Relaxed structures: V4SnC2Se

In V4SnC2Se, every V atom was replaced by Cr, Fe or Ta. Each began in the structure of V4SnC2Se, and the atoms and the lattice relaxed within its symmetry.

V4SnC2Se (P-6m2), relaxed in PBEsol (VASP):
{"group": "P-6m2", "cell": {"a": 3.101, "c": 12.003}, "sites": [["C", "2h", "1/3", "2/3", 0.2654], ["Se", "1b", 0, 0, 0.5], ["Sn", "1e", "2/3", "1/3", 0], ["V", "2g", 0, 0, 0.1851], ["V", "2i", "2/3", "1/3", 0.3502]]}

V4SnC2Se (P-6m2), relaxed in rMS-RPBEl (VASP):
{"group": "P-6m2", "cell": {"a": 3.136, "c": 12.031}, "sites": [["C", "2h", "1/3", "2/3", 0.2653], ["Se", "1b", 0, 0, 0.5], ["Sn", "1e", "2/3", "1/3", 0], ["V", "2g", 0, 0, 0.1849], ["V", "2i", "2/3", "1/3", 0.35]]}

Fe4SnC2Se (P-6m2), spin-polarized, relaxed in PBEsol (VASP):
{"group": "P-6m2", "cell": {"a": 3.019, "c": 11.534}, "sites": [["C", "2h", "1/3", "2/3", 0.2565], ["Fe", "2g", 0, 0, 0.1821], ["Fe", "2i", "2/3", "1/3", 0.3349], ["Se", "1b", 0, 0, 0.5], ["Sn", "1e", "2/3", "1/3", 0]]}

Fe4SnC2Se (P-6m2), spin-polarized, relaxed in rMS-RPBEl (VASP):
{"group": "P-6m2", "cell": {"a": 3.028, "c": 11.765}, "sites": [["C", "2h", "1/3", "2/3", 0.2519], ["Fe", "2g", 0, 0, 0.1807], ["Fe", "2i", "2/3", "1/3", 0.3359], ["Se", "1b", 0, 0, 0.5], ["Sn", "1e", "2/3", "1/3", 0]]}

Ta4SnC2Se (P-6m2), relaxed in PBEsol (VASP):
{"group": "P-6m2", "cell": {"a": 3.271, "c": 12.842}, "sites": [["C", "2h", "1/3", "2/3", 0.2632], ["Se", "1b", 0, 0, 0.5], ["Sn", "1e", "2/3", "1/3", 0], ["Ta", "2g", 0, 0, 0.1778], ["Ta", "2i", "2/3", "1/3", 0.3497]]}

Ta4SnC2Se (P-6m2), relaxed in rMS-RPBEl (VASP):
{"group": "P-6m2", "cell": {"a": 3.288, "c": 12.877}, "sites": [["C", "2h", "1/3", "2/3", 0.2633], ["Se", "1b", 0, 0, 0.5], ["Sn", "1e", "2/3", "1/3", 0], ["Ta", "2g", 0, 0, 0.1783], ["Ta", "2i", "2/3", "1/3", 0.3489]]}

Fe4SnC2Se (P-6m2), held on the lattice of V4SnC2Se, spin-polarized, relaxed in r2SCAN (VASP):
{"group": "P-6m2", "cell": {"a": 3.156, "c": 11.954}, "sites": [["C", "2h", "1/3", "2/3", 0.2496], ["Fe", "2g", 0, 0, 0.1952], ["Fe", "2i", "2/3", "1/3", 0.3406], ["Se", "1b", 0, 0, 0.5], ["Sn", "1e", "2/3", "1/3", 0]]}

Fe4SnC2Se (P-6m2), held on the lattice of V4SnC2Se, spin-polarized, relaxed in PBEsol (VASP):
{"group": "P-6m2", "cell": {"a": 3.102, "c": 12.002}, "sites": [["C", "2h", "1/3", "2/3", 0.2565], ["Fe", "2g", 0, 0, 0.1877], ["Fe", "2i", "2/3", "1/3", 0.333], ["Se", "1b", 0, 0, 0.5], ["Sn", "1e", "2/3", "1/3", 0]]}

Fe4SnC2Se (P-6m2), held on the lattice of V4SnC2Se, spin-polarized, relaxed in rMS-RPBEl (VASP):
{"group": "P-6m2", "cell": {"a": 3.136, "c": 12.037}, "sites": [["C", "2h", "1/3", "2/3", 0.2471], ["Fe", "2g", 0, 0, 0.1871], ["Fe", "2i", "2/3", "1/3", 0.3376], ["Se", "1b", 0, 0, 0.5], ["Sn", "1e", "2/3", "1/3", 0]]}
